Relaxed structures: CdZn3S2Te2

Films of CdZn3S2Te2 with (11-20) faces were cut to different thicknesses. Each has the bulk's composition, and bare surfaces. Indices refer to the conventional cell of the ordered crystal (P3m1). The in-plane lattice was held at the bulk's, and all atoms relaxed.

The (11-20) surface of CdZn3S2Te2 (P3m1), 4.1 Å film, relaxed in HSE06:
16
Lattice="13.6343 0 0 0 7.2408 0 0 0 15.0654" pbc="T T F"
Te 11.201 1.301 6.143
Te 7.719 6.075 6.167
S 4.48 1.257 6.343
S 0.965 3.44 6.734
Zn 6.598 0.97 7.122
Zn 13.566 1.457 7.167
Zn 10.079 6.45 7.178
Cd 3.338 3.187 7.358
Cd 3.338 6.808 7.708
Zn 10.079 2.829 7.887
Zn 6.598 4.59 7.943
Zn 13.566 5.078 7.899
S 0.965 7.06 8.331
S 4.48 4.877 8.723
Te 7.719 2.454 8.898
Te 11.201 4.922 8.922

The (11-20) surface of CdZn3S2Te2 (P3m1), 4.1 Å film, relaxed in PBEsol:
16
Lattice="13.4736 0 0 0 7.1501 0 0 0 15.0654" pbc="T T F"
Te 11.073 1.273 6.146
Te 7.627 6.004 6.169
S 4.429 1.247 6.321
S 0.95 3.396 6.71
Zn 6.513 0.961 7.137
Zn 13.408 1.434 7.181
Zn 9.959 6.36 7.192
Cd 3.304 3.159 7.361
Cd 3.304 6.734 7.705
Zn 9.959 2.785 7.873
Zn 6.513 4.536 7.928
Zn 13.408 5.009 7.884
S 0.95 6.971 8.355
S 4.429 4.822 8.745
Te 7.627 2.429 8.896
Te 11.073 4.848 8.92

The (11-20) surface of CdZn3S2Te2 (P3m1), 4.1 Å film, relaxed in r2SCAN:
16
Lattice="13.5776 0 0 0 7.2098 0 0 0 15.0654" pbc="T T F"
Te 11.152 1.293 6.15
Te 7.685 6.036 6.173
S 4.474 1.261 6.322
S 0.956 3.431 6.746
Zn 6.569 0.956 7.121
Zn 13.503 1.46 7.173
Zn 10.033 6.42 7.181
Cd 3.332 3.176 7.374
Cd 3.332 6.781 7.692
Zn 10.033 2.815 7.884
Zn 6.569 4.561 7.944
Zn 13.503 5.065 7.892
S 0.956 7.036 8.32
S 4.474 4.866 8.743
Te 7.685 2.431 8.892
Te 11.152 4.898 8.916

The (11-20) surface of CdZn3S2Te2 (P3m1), 6.2 Å film, relaxed in HSE06:
24
Lattice="13.6343 0 0 0 7.2408 0 0 0 17.1308" pbc="T T F"
Te 11.19 1.412 6.193
Te 7.618 5.891 6.206
S 4.277 1.065 6.373
S 0.917 3.619 6.632
Zn 6.483 0.874 6.816
Zn 10.066 6.434 6.826
Cd 3.34 3.264 6.903
Zn 13.631 1.548 7.025
S 0.89 0.003 8.565
Cd 3.481 0.009 8.565
Zn 10.374 2.324 8.565
Te 7.677 2.403 8.565
Zn 0.28 4.811 8.565
S 4.419 4.84 8.565
Zn 6.818 4.935 8.565
Te 11.222 4.867 8.565
Zn 13.631 1.548 10.106
Cd 3.34 3.264 10.228
Zn 6.483 0.874 10.315
Zn 10.066 6.434 10.305
S 0.917 3.619 10.499
S 4.277 1.065 10.757
Te 11.19 1.412 10.938
Te 7.618 5.891 10.925

The (11-20) surface of CdZn3S2Te2 (P3m1), 6.2 Å film, relaxed in PBEsol:
24
Lattice="13.4736 0 0 0 7.1501 0 0 0 17.1308" pbc="T T F"
Te 11.056 1.406 6.208
Te 7.531 5.816 6.225
S 4.228 1.028 6.369
S 0.895 3.582 6.641
Zn 6.404 0.859 6.871
Zn 9.943 6.371 6.88
Cd 3.292 3.196 6.957
Zn 13.46 1.538 7.078
Cd 3.452 0.022 8.565
Zn 10.258 2.273 8.565
Te 7.597 2.398 8.565
Zn 0.282 4.751 8.565
S 4.382 4.787 8.565
Te 11.097 4.792 8.565
Zn 6.744 4.903 8.565
S 0.884 7.135 8.565
Zn 13.46 1.538 10.053
Cd 3.292 3.196 10.174
Zn 6.404 0.859 10.26
Zn 9.943 6.371 10.25
S 0.895 3.582 10.489
S 4.228 1.028 10.761
Te 11.056 1.406 10.923
Te 7.531 5.816 10.905

The (11-20) surface of CdZn3S2Te2 (P3m1), 6.2 Å film, relaxed in r2SCAN:
24
Lattice="13.5776 0 0 0 7.2098 0 0 0 17.1308" pbc="T T F"
Te 11.142 1.405 6.201
Te 7.591 5.866 6.215
S 4.269 1.048 6.363
S 0.904 3.607 6.642
Zn 6.455 0.861 6.842
Cd 3.325 3.238 6.925
Zn 10.021 6.415 6.856
Zn 13.563 1.553 7.055
S 0.881 0 8.565
Cd 3.471 0.018 8.565
Zn 10.331 2.306 8.565
Te 7.646 2.398 8.565
Zn 0.276 4.795 8.565
S 4.417 4.826 8.565
Te 11.177 4.842 8.565
Zn 6.797 4.924 8.565
Zn 13.563 1.553 10.076
Cd 3.325 3.238 10.205
Zn 6.455 0.861 10.289
Zn 10.021 6.415 10.275
S 0.904 3.607 10.489
S 4.269 1.048 10.768
Te 11.142 1.405 10.93
Te 7.591 5.866 10.916

The (11-20) surface of CdZn3S2Te2 (P3m1), 8.3 Å film, relaxed in HSE06:
32
Lattice="13.6343 0 0 0 7.2408 0 0 0 19.1963" pbc="T T F"
Te 11.229 1.354 6.089
Te 7.614 5.937 6.126
S 4.271 1.113 6.301
S 0.897 3.553 6.749
Zn 6.458 0.886 6.821
Zn 10.037 6.461 6.884
Cd 3.313 3.23 7.086
Zn 13.574 1.505 7.171
Zn 10.306 2.395 8.322
Zn 6.743 4.904 8.39
Cd 3.469 7.224 8.4
Te 7.644 2.418 8.54
Zn 0.232 4.832 8.558
Te 11.189 4.884 8.609
S 0.902 7.21 8.628
S 4.38 4.847 8.657
S 4.38 1.227 10.54
Zn 0.232 1.212 10.638
Te 11.189 1.263 10.587
S 0.902 3.589 10.568
Te 7.644 6.038 10.656
Zn 6.743 1.284 10.806
Cd 3.469 3.604 10.797
Zn 10.306 6.016 10.874
Zn 13.574 5.125 12.026
Cd 3.313 6.85 12.111
Zn 10.037 2.841 12.313
Zn 6.458 4.506 12.376
S 0.897 7.174 12.447
S 4.271 4.734 12.895
Te 7.614 2.317 13.071
Te 11.229 4.974 13.107

The (11-20) surface of CdZn3S2Te2 (P3m1), 8.3 Å film, relaxed in PBEsol:
32
Lattice="13.4736 0 0 0 7.1501 0 0 0 19.1963" pbc="T T F"
Te 11.099 1.342 6.111
Te 7.528 5.862 6.159
S 4.217 1.088 6.306
S 0.876 3.516 6.783
Zn 6.371 0.866 6.878
Zn 9.914 6.399 6.946
Zn 13.4 1.493 7.229
Cd 3.266 3.162 7.165
Zn 10.188 2.349 8.333
Zn 6.673 4.861 8.408
Cd 3.434 7.145 8.409
Te 7.56 2.399 8.554
Zn 0.231 4.77 8.59
Te 11.059 4.813 8.629
S 0.891 7.108 8.641
S 4.344 4.794 8.679
S 4.344 1.219 10.517
Zn 0.231 1.195 10.606
Te 11.059 1.238 10.567
S 0.891 3.533 10.555
Te 7.56 5.974 10.642
Zn 6.673 1.286 10.788
Cd 3.434 3.57 10.787
Zn 10.188 5.924 10.864
Zn 13.4 5.068 11.968
Cd 3.266 6.737 12.032
Zn 9.914 2.824 12.251
Zn 6.371 4.441 12.318
S 0.876 7.091 12.413
S 4.217 4.663 12.891
Te 7.528 2.286 13.038
Te 11.099 4.918 13.085

The (11-20) surface of CdZn3S2Te2 (P3m1), 8.3 Å film, relaxed in r2SCAN:
32
Lattice="13.5776 0 0 0 7.2098 0 0 0 19.1963" pbc="T T F"
Te 11.181 1.346 6.102
Te 7.584 5.91 6.144
S 4.262 1.104 6.286
Zn 6.427 0.873 6.843
S 0.888 3.539 6.776
Zn 9.99 6.442 6.912
Cd 3.302 3.199 7.126
Zn 13.505 1.507 7.198
Zn 10.265 2.377 8.331
Zn 6.722 4.891 8.405
Cd 3.456 7.202 8.394
Te 7.614 2.411 8.537
Zn 0.228 4.813 8.577
Te 11.142 4.858 8.611
S 0.891 7.176 8.628
S 4.376 4.835 8.672
S 4.376 1.23 10.524
Zn 0.228 1.208 10.62
Te 11.142 1.253 10.585
S 0.891 3.572 10.569
Te 7.614 6.016 10.659
Zn 6.722 1.286 10.791
Cd 3.456 3.597 10.803
Zn 10.265 5.981 10.865
Zn 13.505 5.112 11.999
Cd 3.302 6.804 12.07
Zn 9.99 2.837 12.284
Zn 6.427 4.478 12.353
S 0.888 7.144 12.42
S 4.262 4.708 12.91
Te 7.584 2.305 13.052
Te 11.181 4.951 13.094

The (11-20) surface of CdZn3S2Te2 (P3m1), 10.3 Å film, relaxed in HSE06:
40
Lattice="13.6343 0 0 0 7.2408 0 0 0 21.2617" pbc="T T F"
Te 11.238 1.366 6.105
Te 7.598 5.922 6.074
S 4.223 1.065 6.333
Zn 6.431 0.861 6.761
S 0.866 3.549 6.81
Zn 10.025 6.459 6.79
Cd 3.283 3.211 7.028
Zn 13.564 1.491 7.224
Zn 10.302 2.39 8.355
Zn 6.749 4.902 8.363
Cd 3.457 0.008 8.5
Te 7.631 2.412 8.455
S 4.384 4.862 8.545
Te 11.189 4.876 8.49
Zn 0.228 4.812 8.659
S 0.891 7.201 8.701
Zn 0.242 1.228 10.631
S 4.304 1.224 10.631
Zn 6.658 1.245 10.631
Te 11.2 1.297 10.631
S 0.929 3.619 10.631
Cd 3.52 3.67 10.631
Te 7.601 6.027 10.631
Zn 10.252 6.074 10.631
Zn 0.228 4.812 12.603
S 0.891 7.201 12.561
S 4.384 4.862 12.717
Cd 3.457 0.008 12.762
Te 7.631 2.412 12.806
Te 11.189 4.876 12.771
Zn 10.302 2.39 12.907
Zn 6.749 4.902 12.899
Zn 13.564 1.491 14.038
Cd 3.283 3.211 14.234
Zn 6.431 0.861 14.501
S 0.866 3.549 14.452
Zn 10.025 6.459 14.472
S 4.223 1.065 14.929
Te 11.238 1.366 15.157
Te 7.598 5.922 15.188

The (11-20) surface of CdZn3S2Te2 (P3m1), 10.3 Å film, relaxed in PBEsol:
40
Lattice="13.4736 0 0 0 7.1501 0 0 0 21.2617" pbc="T T F"
Te 11.107 1.36 6.146
Te 7.512 5.844 6.12
S 4.17 1.031 6.353
Zn 6.347 0.84 6.836
S 0.841 3.51 6.853
Zn 9.899 6.398 6.864
Cd 3.234 3.138 7.117
Zn 13.389 1.478 7.303
Zn 10.185 2.348 8.382
Zn 6.678 4.857 8.391
Cd 3.42 0.015 8.523
Te 7.548 2.393 8.485
Te 11.06 4.81 8.519
S 4.347 4.806 8.57
Zn 0.224 4.755 8.693
S 0.879 7.099 8.734
Zn 0.244 1.221 10.631
S 4.262 1.209 10.631
Zn 6.585 1.24 10.631
Te 11.074 1.282 10.631
S 0.916 3.569 10.631
Cd 3.48 3.63 10.631
Te 7.517 5.959 10.631
Zn 10.134 5.998 10.631
S 0.879 7.099 12.528
Zn 0.224 4.755 12.569
Cd 3.42 0.015 12.739
S 4.347 4.806 12.692
Te 11.06 4.81 12.743
Te 7.548 2.393 12.777
Zn 10.185 2.348 12.879
Zn 6.678 4.857 12.871
Zn 13.389 1.478 13.959
Cd 3.234 3.138 14.145
Zn 6.347 0.84 14.425
S 0.841 3.51 14.409
Zn 9.899 6.398 14.398
S 4.17 1.031 14.909
Te 11.107 1.36 15.116
Te 7.512 5.844 15.142

The (11-20) surface of CdZn3S2Te2 (P3m1), 10.3 Å film, relaxed in r2SCAN:
40
Lattice="13.5776 0 0 0 7.2098 0 0 0 21.2617" pbc="T T F"
Te 11.192 1.359 6.124
Te 7.573 5.895 6.093
S 4.214 1.046 6.326
Zn 6.401 0.846 6.794
S 0.856 3.534 6.838
Zn 9.978 6.441 6.826
Cd 3.272 3.177 7.065
Zn 13.496 1.492 7.262
Zn 10.259 2.375 8.365
Zn 6.728 4.888 8.374
Cd 3.443 0.015 8.505
Te 7.599 2.404 8.463
Te 11.141 4.854 8.501
S 4.381 4.847 8.55
Zn 0.221 4.795 8.675
S 0.879 7.168 8.715
Zn 0.235 1.228 10.631
S 4.296 1.225 10.631
Zn 6.636 1.244 10.631
Te 11.151 1.291 10.631
S 0.916 3.605 10.631
Cd 3.504 3.666 10.631
Te 7.573 6.005 10.631
Zn 10.211 6.047 10.631
S 0.879 7.168 12.547
Zn 0.221 4.795 12.587
S 4.381 4.847 12.712
Cd 3.443 0.015 12.757
Te 7.599 2.404 12.798
Te 11.141 4.854 12.761
Zn 10.259 2.375 12.896
Zn 6.728 4.888 12.888
Zn 13.496 1.492 14
Cd 3.272 3.177 14.197
S 0.856 3.534 14.424
Zn 9.978 6.441 14.436
Zn 6.401 0.846 14.468
S 4.214 1.046 14.935
Te 11.192 1.359 15.137
Te 7.573 5.895 15.168
